Relaxed structures: Ca4SiGe

Films of Ca4SiGe with (101) faces were cut to different thicknesses. Each has the bulk's composition, and bare surfaces. Indices refer to the conventional cell of the ordered crystal (P4/mmm). On the cubic axes of the simpler crystal in which Si and Ge aren't told apart, (101) is of the type {111}. The in-plane lattice was held at the bulk's, and all atoms relaxed.

Ca4SiGe (P4/mmm), relaxed in PBEsol (GPAW):
{"group": "P4/mmm", "cell": {"a": 5.031, "c": 7.107}, "sites": [["Ca", "4i", 0, 0.5, 0.2506], ["Ge", "1a", 0, 0, 0], ["Si", "1d", 0.5, 0.5, 0.5]]}

The (101) surface of Ca4SiGe (P4/mmm), 4.1 Å film, relaxed in PBEsol (GPAW):
6
Lattice="8.7075 0 0 0 5.0309 0 0 0 15.0589" pbc="T T F"
Ca 0.009 0 6.504
Ca 4.345 2.515 6.509
Ge 5.805 0 7.529
Si 1.451 2.515 7.529
Ca 7.264 2.515 8.55
Ca 2.893 0 8.555

The (101) surface of Ca4SiGe (P4/mmm), 8.2 Å film, relaxed in PBEsol (GPAW):
12
Lattice="8.7075 0 0 0 5.0309 0 0 0 19.1666" pbc="T T F"
Ca 0.008 0 6.518
Ca 4.346 2.515 6.517
Ge 5.805 0 7.488
Si 1.451 2.515 7.5
Ca 2.897 0 8.56
Ca 7.26 2.515 8.56
Ca 5.809 0 10.607
Ca 1.447 2.515 10.607
Ge 2.902 0 11.679
Si 7.255 2.515 11.666
Ca 8.699 0 12.648
Ca 4.36 2.515 12.65

The (101) surface of Ca4SiGe (P4/mmm), 12.3 Å film, relaxed in PBEsol (GPAW):
18
Lattice="8.7075 0 0 0 5.0309 0 0 0 23.2742" pbc="T T F"
Ca 0.008 0 6.517
Ca 4.347 2.515 6.515
Ge 5.806 0 7.487
Si 1.451 2.515 7.497
Ca 2.898 0 8.553
Ca 7.26 2.515 8.554
Ca 5.809 0 10.606
Ca 1.447 2.515 10.601
Ge 2.902 0 11.637
Si 7.256 2.515 11.637
Ca 8.702 0 12.668
Ca 4.356 2.515 12.673
Ca 2.906 0 14.722
Ca 7.251 2.515 14.721
Ge 8.705 0 15.788
Si 4.352 2.515 15.777
Ca 5.796 0 16.758
Ca 1.457 2.515 16.759

The (101) surface of Ca4SiGe (P4/mmm), 16.4 Å film, relaxed in PBEsol (GPAW):
24
Lattice="8.7075 0 0 0 5.0309 0 0 0 27.3819" pbc="T T F"
Ca 0.008 0 6.515
Ca 4.347 2.515 6.513
Ge 5.806 0 7.485
Si 1.451 2.515 7.496
Ca 2.898 0 8.551
Ca 7.26 2.515 8.552
Ca 5.809 0 10.605
Ca 1.448 2.515 10.6
Ge 2.902 0 11.635
Si 7.256 2.515 11.634
Ca 8.703 0 12.661
Ca 4.356 2.515 12.666
Ca 2.905 0 14.721
Ca 7.252 2.515 14.716
Ge 8.706 0 15.746
Si 4.353 2.515 15.747
Ca 5.799 0 16.777
Ca 1.453 2.515 16.782
Ca 0.003 0 18.831
Ca 4.348 2.515 18.83
Ge 5.803 0 19.897
Si 1.449 2.515 19.886
Ca 2.893 0 20.867
Ca 7.262 2.515 20.868
